Relaxed structures: Cs2PtCl6

In Cs2PtCl6, every Cs atom was replaced by Na, K or Rb. Each began in the structure of Cs2PtCl6, and the atoms and the lattice relaxed within its symmetry.

Cs2PtCl6 (Fm-3m), relaxed in LDA (GPAW):
{"group": "Fm-3m", "cell": {"a": 9.836}, "sites": [["Cl", "24e", 0, 0, 0.2345], ["Cs", "8c", 0.25, 0.25, 0.25], ["Pt", "4a", 0, 0, 0]]}

Na2PtCl6 (Fm-3m), unstable to distortion according to a learned potential, relaxed in PBEsol (VASP):
{"group": "Fm-3m", "cell": {"a": 9.487}, "sites": [["Cl", "24e", 0, 0, 0.2431], ["Na", "8c", 0.25, 0.25, 0.25], ["Pt", "4a", 0, 0, 0]]}

Na2PtCl6 (Fm-3m), unstable to distortion according to a learned potential, relaxed in LDA (GPAW):
{"group": "Fm-3m", "cell": {"a": 9.257}, "sites": [["Cl", "24e", 0, 0, 0.247], ["Na", "8c", 0.25, 0.25, 0.25], ["Pt", "4a", 0, 0, 0]]}

K2PtCl6 (Fm-3m), relaxed in PBEsol (VASP):
{"group": "Fm-3m", "cell": {"a": 9.712}, "sites": [["Cl", "24e", 0, 0, 0.2384], ["K", "8c", 0.25, 0.25, 0.25], ["Pt", "4a", 0, 0, 0]]}

K2PtCl6 (Fm-3m), relaxed in LDA (GPAW):
{"group": "Fm-3m", "cell": {"a": 9.386}, "sites": [["Cl", "24e", 0, 0, 0.2445], ["K", "8c", 0.25, 0.25, 0.25], ["Pt", "4a", 0, 0, 0]]}

Rb2PtCl6 (Fm-3m), held on the lattice of Cs2PtCl6, relaxed in PBEsol (VASP):
{"group": "Fm-3m", "cell": {"a": 10.196}, "sites": [["Cl", "24e", 0, 0, 0.2278], ["Pt", "4a", 0, 0, 0], ["Rb", "8c", 0.25, 0.25, 0.25]]}

Rb2PtCl6 (Fm-3m), held on the lattice of Cs2PtCl6, relaxed in LDA (GPAW):
{"group": "Fm-3m", "cell": {"a": 9.836}, "sites": [["Cl", "24e", 0, 0, 0.2345], ["Pt", "4a", 0, 0, 0], ["Rb", "8c", 0.25, 0.25, 0.25]]}
